WMoSi (P3m1)

WMoSi was built from WMoC (P3m1; itself made from Mo2C by substitution) by replacing C by Si.

We optimised the atoms and lattice with plane-wave PBEsol in our DFT code, keeping the symmetry. For comparison we relaxed it with the machine-learned potential PET-OMat-S.

Computing times, on virtual CPUs of a shared Intel Xeon (Granite Rapids) server
Method | k-points | One run
PBEsol (our DFT code) | 13×13×8 | 36 s on 1 CPU
revTPSS (VASP) | 13×13×8 | not given
PET-OMat-S | n/a | under 1 s on 1 CPU
One run is the wall time to compute the 3-atom cell from scratch, at fixed geometry with those k-points, plus any analysis of its bands, orbitals and charges, which differs between methods.

The cell's proportions changed by 44% as it relaxed. A machine-learned potential finds that this structure, once disturbed, distorts and gains at least 144 meV per atom. The density of states is a broadened average over interpolated bands, and can be 20% or more from the value at the Fermi level itself. The Fermi velocity is from interpolated bands, which at times puts it 10 to 20% too low.

Formation energy (eV/atom): PBEsol gives 0.147, PET-OMat-S gives 0.177
Volume per atom (Å³): PBEsol gives 14.78, PET-OMat-S gives 15.21
Density of states at E_F (states/eV per atom): PBEsol gives 0.77
Mean Fermi velocity (10⁵ m/s): PBEsol gives 3.3

It has no band gap in PBEsol, and the states at the Fermi level are mainly Mo d and W d.

At 0 K, PET-OMat-S finds almost no stiffness against one strain. In PBEsol it is unstable against its elements.

The crystal is trigonal (P3m1). Its primitive cell in fractional coordinates:
a, b, c = 2.856, 2.856, 6.276 Å; α, β, γ = 90°, 90°, 120°
Si 0 0 0.5016
Mo 0.6667 0.3333 0.824
W 0.3333 0.6667 0.1744